Relaxed structures: Mg3Pt4Zn

In Mg3Pt4Zn, one Zn atom in 4 was replaced by In or Hg. All runs used one cell of 32 atoms, in which the atoms and the lattice relaxed.

Mg3Pt4Zn (C2/m), relaxed in r2SCAN+SOC:
{"group": "C2/m", "cell": {"a": 5.834, "b": 5.833, "c": 7.651, "beta": 112.37}, "sites": [["Mg", "2a", 0, 0, 0], ["Mg", "4i", 0.2498, 0, 0.4997], ["Pt", "8j", 0.1278, 0.25, 0.7557], ["Zn", "2b", 0, 0.5, 0]]}

In substituting for Zn in Mg3Pt4Zn (C2/m), 1 in 4, relaxed in r2SCAN:
{"group": "C2/m", "cell": {"a": 11.734, "b": 11.729, "c": 7.712, "beta": 112.39}, "sites": [["In", "2b", 0, 0.5, 0], ["Mg", "4g", 0, 0.2463, 0], ["Mg", "4i", 0.1245, 0.5, 0.4966], ["Mg", "4i", 0.1245, 0, 0.4993], ["Mg", "4i", 0.2464, 0, 0.0007], ["Mg", "8j", 0.124, 0.2497, 0.4961], ["Pt", "8j", 0.0637, 0.1245, 0.7546], ["Pt", "8j", 0.0662, 0.3723, 0.7516], ["Pt", "8j", 0.1866, 0.1246, 0.2463], ["Pt", "8j", 0.1903, 0.3723, 0.2475], ["Zn", "2a", 0, 0, 0], ["Zn", "4e", 0.25, 0.25, 0]]}

In substituting for Zn in Mg3Pt4Zn (C2/m), 1 in 4, relaxed in PBEsol:
{"group": "C2/m", "cell": {"a": 11.636, "b": 11.632, "c": 7.748, "beta": 112.08}, "sites": [["In", "2b", 0, 0.5, 0], ["Mg", "4g", 0, 0.2463, 0], ["Mg", "4i", 0.1245, 0.5, 0.4966], ["Mg", "4i", 0.1246, 0, 0.4994], ["Mg", "4i", 0.2464, 0, 0.0006], ["Mg", "8j", 0.1241, 0.2497, 0.4964], ["Pt", "8j", 0.0638, 0.1245, 0.7551], ["Pt", "8j", 0.0663, 0.3724, 0.7522], ["Pt", "8j", 0.1864, 0.1245, 0.2457], ["Pt", "8j", 0.1901, 0.3723, 0.247], ["Zn", "2a", 0, 0, 0], ["Zn", "4e", 0.25, 0.25, 0]]}

In substituting for Zn in Mg3Pt4Zn (C2/m), 1 in 4, relaxed in r2SCAN+SOC:
{"group": "C2/m", "cell": {"a": 11.683, "b": 11.68, "c": 7.744, "beta": 112.19}, "sites": [["In", "2b", 0, 0.5, 0], ["Mg", "4g", 0, 0.2462, 0], ["Mg", "4i", 0.1245, 0.5, 0.4967], ["Mg", "4i", 0.1246, 0, 0.4993], ["Mg", "4i", 0.2463, 0, 0.0007], ["Mg", "8j", 0.124, 0.2497, 0.4962], ["Pt", "8j", 0.0637, 0.1245, 0.7546], ["Pt", "8j", 0.0662, 0.3723, 0.7518], ["Pt", "8j", 0.1866, 0.1246, 0.2462], ["Pt", "8j", 0.1902, 0.3723, 0.2474], ["Zn", "2a", 0, 0, 0], ["Zn", "4e", 0.25, 0.25, 0]]}

In substituting for Zn in Mg3Pt4Zn (C2/m), 1 in 4, relaxed in HSE06:
{"group": "C2/m", "cell": {"a": 11.777, "b": 11.776, "c": 7.679, "beta": 112.59}, "sites": [["In", "2b", 0, 0.5, 0], ["Mg", "4g", 0, 0.2464, 0], ["Mg", "4i", 0.1244, 0, 0.4989], ["Mg", "4i", 0.1246, 0.5, 0.497], ["Mg", "4i", 0.2466, 0, 0.0009], ["Mg", "8j", 0.1242, 0.2497, 0.4969], ["Pt", "8j", 0.0635, 0.1246, 0.7537], ["Pt", "8j", 0.0656, 0.3726, 0.7508], ["Pt", "8j", 0.1869, 0.1247, 0.2473], ["Pt", "8j", 0.1901, 0.3726, 0.248], ["Zn", "2a", 0, 0, 0], ["Zn", "4e", 0.25, 0.25, 0]]}

Hg substituting for Zn in Mg3Pt4Zn (C2/m), 1 in 4, relaxed in r2SCAN:
{"group": "C2/m", "cell": {"a": 11.728, "b": 11.713, "c": 7.732, "beta": 112.36}, "sites": [["Hg", "2b", 0, 0.5, 0], ["Mg", "4g", 0, 0.2503, 0], ["Mg", "4i", 0.1233, 0, 0.4975], ["Mg", "4i", 0.1255, 0.5, 0.4973], ["Mg", "4i", 0.2495, 0.5, 0.9987], ["Mg", "8j", 0.124, 0.2489, 0.4961], ["Pt", "8j", 0.0642, 0.1242, 0.7569], ["Pt", "8j", 0.0655, 0.3716, 0.7457], ["Pt", "8j", 0.1857, 0.1245, 0.244], ["Pt", "8j", 0.1927, 0.3718, 0.2532], ["Zn", "2a", 0, 0, 0], ["Zn", "4e", 0.25, 0.25, 0]]}

Hg substituting for Zn in Mg3Pt4Zn (C2/m), 1 in 4, relaxed in PBEsol:
{"group": "C2/m", "cell": {"a": 11.632, "b": 11.618, "c": 7.765, "beta": 112.08}, "sites": [["Hg", "2b", 0, 0.5, 0], ["Mg", "4g", 0, 0.2504, 0], ["Mg", "4i", 0.1234, 0, 0.4979], ["Mg", "4i", 0.1255, 0.5, 0.4974], ["Mg", "4i", 0.2494, 0.5, 0.9987], ["Mg", "8j", 0.1241, 0.249, 0.4964], ["Pt", "8j", 0.0643, 0.1242, 0.7574], ["Pt", "8j", 0.0655, 0.3718, 0.7469], ["Pt", "8j", 0.1855, 0.1245, 0.2435], ["Pt", "8j", 0.1921, 0.372, 0.252], ["Zn", "2a", 0, 0, 0], ["Zn", "4e", 0.25, 0.25, 0]]}

Hg substituting for Zn in Mg3Pt4Zn (C2/m), 1 in 4, relaxed in r2SCAN+SOC:
{"group": "C2/m", "cell": {"a": 11.682, "b": 11.672, "c": 7.751, "beta": 112.18}, "sites": [["Hg", "2b", 0, 0.5, 0], ["Mg", "4g", 0, 0.2503, 0], ["Mg", "4i", 0.1233, 0, 0.4976], ["Mg", "4i", 0.1256, 0.5, 0.4977], ["Mg", "4i", 0.2495, 0.5, 0.9988], ["Mg", "8j", 0.1241, 0.2489, 0.4962], ["Pt", "8j", 0.0643, 0.1243, 0.7568], ["Pt", "8j", 0.0653, 0.3718, 0.7463], ["Pt", "8j", 0.1858, 0.1246, 0.244], ["Pt", "8j", 0.1923, 0.3721, 0.2527], ["Zn", "2a", 0, 0, 0], ["Zn", "4e", 0.25, 0.25, 0]]}

Hg substituting for Zn in Mg3Pt4Zn (C2/m), 1 in 4, relaxed in HSE06:
{"group": "C2/m", "cell": {"a": 11.783, "b": 11.769, "c": 7.691, "beta": 112.61}, "sites": [["Hg", "2b", 0, 0.5, 0], ["Mg", "4g", 0, 0.2504, 0], ["Mg", "4i", 0.1232, 0, 0.4973], ["Mg", "4i", 0.1254, 0.5, 0.4969], ["Mg", "4i", 0.2494, 0.5, 0.9985], ["Mg", "8j", 0.1242, 0.2489, 0.4967], ["Pt", "8j", 0.064, 0.1242, 0.756], ["Pt", "8j", 0.0651, 0.3717, 0.7452], ["Pt", "8j", 0.186, 0.1246, 0.2452], ["Pt", "8j", 0.1926, 0.372, 0.2533], ["Zn", "2a", 0, 0, 0], ["Zn", "4e", 0.25, 0.25, 0]]}
